Computed properties of Pd6AlIn (R-3m)

This crystal was modelled from Pd3In (Pm-3m) by making a 2 + 2 superlattice of In and Al (111) planes.

Method
The geometry is from r2SCAN (our DFT code, 500 eV cutoff) under symmetry constraints. Values from the hybrid HSE06 (our DFT code) and PBEsol (our DFT code) follow a separate relaxation.

Computing times, on virtual CPUs of a shared AMD EPYC server
Method | k-points | One run
r2SCAN (our DFT code) | 6×6×6 | 2.1 min on 1 CPU
r2SCAN (VASP) | 6×6×6 | not given
PBEsol (our DFT code) | 6×6×6 | 71 s on 1 CPU
r2SCAN+rVV10 (VASP) | 6×6×6 | not given
OFR2 (VASP) | 6×6×6 | not given
HSE06 (our DFT code) | 6×6×6 | 72 s on 16 CPUs
One run is the wall time to compute the 16-atom cell from scratch, at fixed geometry with those k-points, plus any analysis of its bands, orbitals and charges, which differs between methods.

HSE06 tends to make a metal's bands too wide and its moments too large, so a GGA is often nearer to measurement. The density of states is a broadened average over interpolated bands, and can be 20% or more from the value at the Fermi level itself. The k-mesh alone can make changes of about 3% in the density of states, so its trend here is hardly resolved.

Structure
The crystal is trigonal (R-3m). Its primitive cell in POSCAR format:
Pd6AlIn
1.0
5.5768 0 0
-2.7884 4.8296 0
-2.7884 1.6099 9.066
Pd Al In
12 2 2
Direct
0.5039 0.4961 0.0053
0.7543 0.2457 0.7564
0.9957 0.0043 0.4936
0.2461 0.7539 0.2447
0.5039 0.0024 0.0053
0.7543 0.7522 0.7564
0.9957 0.4978 0.4936
0.2461 0.2476 0.2447
0.9976 0.4961 0.0053
0.2478 0.2457 0.7564
0.5022 0.0043 0.4936
0.7524 0.7539 0.2447
0.0003 0.9997 0.001
0.7497 0.2503 0.249
0.2496 0.7504 0.7489
0.5004 0.4996 0.5011

Properties
Property | r2SCAN | HSE06 | PBEsol
Formation energy (eV/atom) | −0.536 | −0.672 | −0.529
Volume per atom (Å³) | 15.26 | 15.30 | 14.96
Bulk modulus (GPa) | n/a | n/a | 182
Density of states within 0.4 eV of E_F (states/eV per atom) | 0.71 | 0.55 | 0.76
Shear modulus (GPa) | n/a | n/a | 52
Debye temperature from elasticity (K) | n/a | n/a | 299

It has no band gap in r2SCAN, and the states at the Fermi level are mainly Pd d. It has none in HSE06 either.

Stability
At 0 K, PBEsol finds a vibration that is very soft or unstable.